Orthorhombic TaNb3S8 from first principles

This crystal was derived from NbO2 (P42/mnm) by replacing O by S, then replacing 25% of the Nb by Ta in an ordered pattern.

How was it computed?
Our DFT code relaxed the cell in r2SCAN, with our DFT code's soft PAW datasets, plane waves to 500 eV, Gaussian smearing of 0.1 eV. A copy was also relaxed with the hybrid HSE06 (our DFT code), PBEsol (our DFT code) and the machine-learned potential PET-OMAD-S.

Computing times, on virtual CPUs of a shared AMD EPYC server
Method | k-points | One run
r2SCAN (our DFT code) | 6×6×6 | 74 s on 1 CPU
r2SCAN (VASP) | 6×6×6 | not given
PBEsol (our DFT code) | 6×6×6 | 42 s on 1 CPU
MS1 (VASP) | 6×6×6 | not given
HSE06 (our DFT code) | 6×6×6 | 64 s on 8 CPUs
HISS (our DFT code) | 6×6×6 | 62 s on 8 CPUs
PET-OMAD-S | n/a | under 1 s on 1 CPU
One run is the wall time to compute the 12-atom cell from scratch, at fixed geometry with those k-points, plus any analysis of its bands, orbitals and charges, which differs between methods.

The formation energy's elemental references include the S8 molecule. HSE06 tends to make a metal's bands too wide and its moments too large, so a GGA is often nearer to measurement. The density of states is a broadened average over interpolated bands, and can be 20% or more from the value at the Fermi level itself.

Where are the atoms?
{"space_group": "Immm (No. 71)", "abc_angstrom": [6.721, 8.519, 8.533], "angles": [90, 90, 90], "sites": [["S", "4g", 0, 0.2941, 0], ["S", "4h", 0, 0.206, 0.5], ["S", "8m", 0.2485, 0, 0.2043], ["Ta", "2a", 0, 0, 0], ["Nb", "2b", 0.5, 0, 0], ["Nb", "4f", 0.2469, 0, 0.5]]}

What does the calculation predict?
Property | Method and value
Formation energy (eV/atom) | r2SCAN gives −1.082, HSE06 gives −0.974, PBEsol gives −0.968, PET-OMAD-S gives −0.968
Volume per atom (Å³) | r2SCAN gives 20.36, HSE06 gives 20.08, PBEsol gives 19.76, PET-OMAD-S gives 19.58
Density of states within 0.4 eV of E_F (states/eV per atom) | r2SCAN gives 0.53, HSE06 gives 0.40, PBEsol gives 0.53

It has no band gap in r2SCAN, and the states at the Fermi level are mainly Nb d and S p. It has none in HSE06 or HISS either.

What is known of its stability?
At 0 K, PBEsol finds it unstable against strain.